Crystal record: NbCr2Ru3B3 (Pmma)

The starting structure is that of NbRuB (Pmma), with the Nb on one of its sites replaced by Cr.

VASP relaxed the atoms and the lattice in PBE, with PBE PAW potentials (B, Cr_pv, Nb_pv, Ru_pv), a 520 eV cutoff, Gaussian smearing of 0.1 eV and 3×9×4 k-points along the computed cell's own vectors. The spins are collinear and spin–orbit coupling is left out, so no moment has an orbital part. An atom's moment is the part within a sphere round it, so the atoms' moments needn't add up to the cell's. In a test, a search of spin orders like the one below ended with antiparallel spins for three in four known antiferromagnets, and with parallel ones for seven in eight ferromagnets.

Computing times, on virtual CPUs of a shared Intel Xeon server
Method | k-points | Work | Runs | Total CPU time
PBE (VASP) | 3×9×4 | 1 cell of 18 atoms, relaxed | 5 | 2.9 h
A total includes any relaxation, mostly from another method's geometry, and further runs for band edges, spin states, other properties or references, whose cells and meshes can differ.

The PBE formation energy is against the pure elements, each relaxed by the same method, and has no fitted corrections. In a test on known compounds, such values lay typically 0.05 eV per atom from measured enthalpies, and over 0.18 in one case of ten. It doesn't show whether the crystal is stable against other compounds.

Net spin moment of the 18-atom cell: PBE gives 0.83 μB
Formation energy: PBE gives −0.337 eV/atom
Volume: PBE gives 11.07 Å³ per atom

In PBE the state given has parallel spins, and no gap or one of under 0.1 eV. Its spins started with sizes of 3 μB on Cr. The crystal was first relaxed from a start with parallel spins, and two other patterns of signs were then tried at that geometry. The first state is the one given. The nearest other had no atom with a moment of 0.1 μB or more, with a net moment of 0.00 μB for this cell, and lay within 1 meV per atom of Cr of it, above or below. So small a difference leaves the true order open. The relaxation kept the symmetry of the atoms and their starting spins. Any distortions of under 0.02 Å were then averaged out.

The crystal is orthorhombic (Pmma). Its 18-atom cell in JSON:
{"lattice_angstrom": [[10.6719, 0.0, 0.0], [0.0, 2.9614, 0.0], [0.0, 0.0, 6.3065]], "species": ["B", "B", "B", "B", "B", "B", "Cr", "Cr", "Cr", "Cr", "Nb", "Nb", "Ru", "Ru", "Ru", "Ru", "Ru", "Ru"], "fractional": [[0.25, 0.0, 0.9477], [0.75, 0.0, 0.0523], [0.0782, 0.5, 0.4511], [0.9218, 0.5, 0.5489], [0.4218, 0.5, 0.4511], [0.5782, 0.5, 0.5489], [0.9598, 0.0, 0.2995], [0.0402, 0.0, 0.7005], [0.5402, 0.0, 0.2995], [0.4598, 0.0, 0.7005], [0.25, 0.0, 0.346], [0.75, 0.0, 0.654], [0.1154, 0.5, 0.0624], [0.8846, 0.5, 0.9376], [0.3846, 0.5, 0.0624], [0.6154, 0.5, 0.9376], [0.25, 0.5, 0.6965], [0.75, 0.5, 0.3035]]}

Spin moments in μB, in the same order of atoms:
PBE: 0.00 0.00 −0.01 −0.01 −0.01 −0.01 0.22 0.22 0.22 0.22 0.00 0.00 −0.01 −0.01 −0.01 −0.01 0.00 0.00